Relaxed structures: CaZn2AlSi

In CaZn2AlSi, every Ca atom was replaced by Sr or Y. Each began in the structure of CaZn2AlSi, and the atoms and the lattice relaxed within its symmetry.

CaZn2AlSi (Imm2), relaxed in optB86b-vdW (VASP):
{"group": "Imm2", "cell": {"a": 4.038, "b": 4.134, "c": 10.957}, "sites": [["Al", "2b", 0, 0.5, 0.7516], ["Ca", "2a", 0, 0, 0.0007], ["Si", "2a", 0, 0, 0.3949], ["Zn", "2a", 0, 0, 0.6143], ["Zn", "2b", 0, 0.5, 0.2555]]}

CaZn2AlSi (Imm2), relaxed in r2SCAN+rVV10 (our DFT code):
{"group": "Imm2", "cell": {"a": 4.033, "b": 4.107, "c": 10.897}, "sites": [["Al", "2b", 0, 0.5, 0.7516], ["Ca", "2a", 0, 0, 0.0014], ["Si", "2a", 0, 0, 0.3946], ["Zn", "2a", 0, 0, 0.6145], ["Zn", "2b", 0, 0.5, 0.2548]]}

CaZn2AlSi (Imm2), relaxed in r2SCAN-L (VASP):
{"group": "Imm2", "cell": {"a": 4.032, "b": 4.12, "c": 10.91}, "sites": [["Al", "2b", 0, 0.5, 0.7519], ["Ca", "2a", 0, 0, 0.0012], ["Si", "2a", 0, 0, 0.3944], ["Zn", "2a", 0, 0, 0.6145], ["Zn", "2b", 0, 0.5, 0.2549]]}

CaZn2AlSi (Imm2), relaxed in HSEsol (our DFT code):
{"group": "Imm2", "cell": {"a": 4.034, "b": 4.113, "c": 10.912}, "sites": [["Al", "2b", 0, 0.5, 0.7522], ["Ca", "2a", 0, 0, 0.0004], ["Si", "2a", 0, 0, 0.3947], ["Zn", "2a", 0, 0, 0.614], ["Zn", "2b", 0, 0.5, 0.2556]]}

CaZn2AlSi (Imm2), relaxed in HSE06 (our DFT code):
{"group": "Imm2", "cell": {"a": 4.07, "b": 4.162, "c": 11.016}, "sites": [["Al", "2b", 0, 0.5, 0.7526], ["Ca", "2a", 0, 0, 0.0003], ["Si", "2a", 0, 0, 0.3943], ["Zn", "2a", 0, 0, 0.6139], ["Zn", "2b", 0, 0.5, 0.2558]]}

CaZn2AlSi (Imm2), relaxed in LDA (SIESTA):
{"group": "Imm2", "cell": {"a": 3.96, "b": 4.013, "c": 10.713}, "sites": [["Al", "2b", 0, 0.5, 0.7509], ["Ca", "2a", 0, 0, 0.001], ["Si", "2a", 0, 0, 0.3956], ["Zn", "2a", 0, 0, 0.6149], ["Zn", "2b", 0, 0.5, 0.2546]]}

SrZn2AlSi (Imm2), relaxed in PBEsol (our DFT code):
{"group": "Imm2", "cell": {"a": 4.134, "b": 4.21, "c": 10.941}, "sites": [["Al", "2b", 0, 0.5, 0.7517], ["Si", "2a", 0, 0, 0.3921], ["Sr", "2a", 0, 0, 0.0009], ["Zn", "2a", 0, 0, 0.6173], ["Zn", "2b", 0, 0.5, 0.2549]]}

SrZn2AlSi (Imm2), relaxed in optB86b-vdW (VASP):
{"group": "Imm2", "cell": {"a": 4.16, "b": 4.264, "c": 11.029}, "sites": [["Al", "2b", 0, 0.5, 0.7518], ["Si", "2a", 0, 0, 0.3915], ["Sr", "2a", 0, 0, 0.0017], ["Zn", "2a", 0, 0, 0.6174], ["Zn", "2b", 0, 0.5, 0.2545]]}

SrZn2AlSi (Imm2), relaxed in r2SCAN+rVV10 (our DFT code):
{"group": "Imm2", "cell": {"a": 4.153, "b": 4.239, "c": 10.979}, "sites": [["Al", "2b", 0, 0.5, 0.7519], ["Si", "2a", 0, 0, 0.3911], ["Sr", "2a", 0, 0, 0.0019], ["Zn", "2a", 0, 0, 0.6177], ["Zn", "2b", 0, 0.5, 0.2543]]}

SrZn2AlSi (Imm2), relaxed in HSEsol (our DFT code):
{"group": "Imm2", "cell": {"a": 4.144, "b": 4.236, "c": 10.976}, "sites": [["Al", "2b", 0, 0.5, 0.7523], ["Si", "2a", 0, 0, 0.3916], ["Sr", "2a", 0, 0, 0.001], ["Zn", "2a", 0, 0, 0.6166], ["Zn", "2b", 0, 0.5, 0.2554]]}

SrZn2AlSi (Imm2), relaxed in HSE06 (our DFT code):
{"group": "Imm2", "cell": {"a": 4.184, "b": 4.293, "c": 11.087}, "sites": [["Al", "2b", 0, 0.5, 0.7528], ["Si", "2a", 0, 0, 0.391], ["Sr", "2a", 0, 0, 0.0012], ["Zn", "2a", 0, 0, 0.6164], ["Zn", "2b", 0, 0.5, 0.2554]]}

SrZn2AlSi (Imm2), relaxed in LDA (SIESTA):
{"group": "Imm2", "cell": {"a": 4.088, "b": 4.132, "c": 10.765}, "sites": [["Al", "2b", 0, 0.5, 0.7511], ["Si", "2a", 0, 0, 0.3926], ["Sr", "2a", 0, 0, 0.0008], ["Zn", "2a", 0, 0, 0.6186], ["Zn", "2b", 0, 0.5, 0.2537]]}

YZn2AlSi (Imm2), relaxed in PBEsol (our DFT code):
{"group": "Imm2", "cell": {"a": 3.994, "b": 4.016, "c": 10.715}, "sites": [["Al", "2b", 0, 0.5, 0.7516], ["Si", "2a", 0, 0, 0.3983], ["Y", "2a", 0, 0, 0.9981], ["Zn", "2a", 0, 0, 0.6153], ["Zn", "2b", 0, 0.5, 0.2536]]}

YZn2AlSi (Imm2), relaxed in optB86b-vdW (VASP):
{"group": "Imm2", "cell": {"a": 4.021, "b": 4.051, "c": 10.784}, "sites": [["Al", "2b", 0, 0.5, 0.7519], ["Si", "2a", 0, 0, 0.3981], ["Y", "2a", 0, 0, 0.9983], ["Zn", "2a", 0, 0, 0.6155], ["Zn", "2b", 0, 0.5, 0.2531]]}

YZn2AlSi (Imm2), relaxed in r2SCAN+rVV10 (our DFT code):
{"group": "Imm2", "cell": {"a": 4.034, "b": 4.044, "c": 10.652}, "sites": [["Al", "2b", 0, 0.5, 0.752], ["Si", "2a", 0, 0, 0.3973], ["Y", "2a", 0, 0, 0.9986], ["Zn", "2a", 0, 0, 0.6161], ["Zn", "2b", 0, 0.5, 0.2528]]}

YZn2AlSi (Imm2), relaxed in r2SCAN-L (VASP):
{"group": "Imm2", "cell": {"a": 4.029, "b": 4.057, "c": 10.688}, "sites": [["Al", "2b", 0, 0.5, 0.752], ["Si", "2a", 0, 0, 0.3972], ["Y", "2a", 0, 0, 0.9982], ["Zn", "2a", 0, 0, 0.6161], ["Zn", "2b", 0, 0.5, 0.2535]]}

YZn2AlSi (Imm2), relaxed in HSEsol (our DFT code):
{"group": "Imm2", "cell": {"a": 4.016, "b": 4.032, "c": 10.706}, "sites": [["Al", "2b", 0, 0.5, 0.7526], ["Si", "2a", 0, 0, 0.3977], ["Y", "2a", 0, 0, 0.998], ["Zn", "2a", 0, 0, 0.6155], ["Zn", "2b", 0, 0.5, 0.2531]]}

YZn2AlSi (Imm2), relaxed in HSE06 (our DFT code):
{"group": "Imm2", "cell": {"a": 4.052, "b": 4.075, "c": 10.801}, "sites": [["Al", "2b", 0, 0.5, 0.753], ["Si", "2a", 0, 0, 0.3975], ["Y", "2a", 0, 0, 0.9976], ["Zn", "2a", 0, 0, 0.6156], ["Zn", "2b", 0, 0.5, 0.2531]]}

YZn2AlSi (Imm2), relaxed in LDA (SIESTA):
{"group": "Imm2", "cell": {"a": 3.952, "b": 3.953, "c": 10.598}, "sites": [["Al", "2b", 0, 0.5, 0.7516], ["Si", "2a", 0, 0, 0.3981], ["Y", "2a", 0, 0, 0.9992], ["Zn", "2a", 0, 0, 0.6156], ["Zn", "2b", 0, 0.5, 0.2524]]}

SrZn2AlSi (Imm2), held on the lattice of CaZn2AlSi, relaxed in r2SCAN (our DFT code):
{"group": "Imm2", "cell": {"a": 4.047, "b": 4.124, "c": 10.923}, "sites": [["Al", "2b", 0, 0.5, 0.752], ["Si", "2a", 0, 0, 0.3917], ["Sr", "2a", 0, 0, 0.0016], ["Zn", "2a", 0, 0, 0.6167], ["Zn", "2b", 0, 0.5, 0.2551]]}

SrZn2AlSi (Imm2), held on the lattice of CaZn2AlSi, relaxed in PBEsol (our DFT code):
{"group": "Imm2", "cell": {"a": 4.014, "b": 4.093, "c": 10.881}, "sites": [["Al", "2b", 0, 0.5, 0.7516], ["Si", "2a", 0, 0, 0.3928], ["Sr", "2a", 0, 0, 0.0005], ["Zn", "2a", 0, 0, 0.6162], ["Zn", "2b", 0, 0.5, 0.2557]]}

SrZn2AlSi (Imm2), held on the lattice of CaZn2AlSi, relaxed in optB86b-vdW (VASP):
{"group": "Imm2", "cell": {"a": 4.038, "b": 4.134, "c": 10.957}, "sites": [["Al", "2b", 0, 0.5, 0.7517], ["Si", "2a", 0, 0, 0.3923], ["Sr", "2a", 0, 0, 0.0012], ["Zn", "2a", 0, 0, 0.6163], ["Zn", "2b", 0, 0.5, 0.2554]]}

SrZn2AlSi (Imm2), held on the lattice of CaZn2AlSi, relaxed in r2SCAN+rVV10 (our DFT code):
{"group": "Imm2", "cell": {"a": 4.033, "b": 4.107, "c": 10.898}, "sites": [["Al", "2b", 0, 0.5, 0.7519], ["Si", "2a", 0, 0, 0.3919], ["Sr", "2a", 0, 0, 0.0016], ["Zn", "2a", 0, 0, 0.6165], ["Zn", "2b", 0, 0.5, 0.2551]]}

SrZn2AlSi (Imm2), held on the lattice of CaZn2AlSi, relaxed in HSEsol (our DFT code):
{"group": "Imm2", "cell": {"a": 4.034, "b": 4.113, "c": 10.912}, "sites": [["Al", "2b", 0, 0.5, 0.7523], ["Si", "2a", 0, 0, 0.3924], ["Sr", "2a", 0, 0, 0.0006], ["Zn", "2a", 0, 0, 0.6158], ["Zn", "2b", 0, 0.5, 0.2558]]}

SrZn2AlSi (Imm2), held on the lattice of CaZn2AlSi, relaxed in HSE06 (our DFT code):
{"group": "Imm2", "cell": {"a": 4.071, "b": 4.162, "c": 11.015}, "sites": [["Al", "2b", 0, 0.5, 0.7527], ["Si", "2a", 0, 0, 0.3919], ["Sr", "2a", 0, 0, 0.0007], ["Zn", "2a", 0, 0, 0.6157], ["Zn", "2b", 0, 0.5, 0.2559]]}

SrZn2AlSi (Imm2), held on the lattice of CaZn2AlSi, relaxed in LDA (SIESTA):
{"group": "Imm2", "cell": {"a": 3.96, "b": 4.013, "c": 10.714}, "sites": [["Al", "2b", 0, 0.5, 0.7513], ["Si", "2a", 0, 0, 0.3933], ["Sr", "2a", 0, 0, 0.0004], ["Zn", "2a", 0, 0, 0.6171], ["Zn", "2b", 0, 0.5, 0.2547]]}
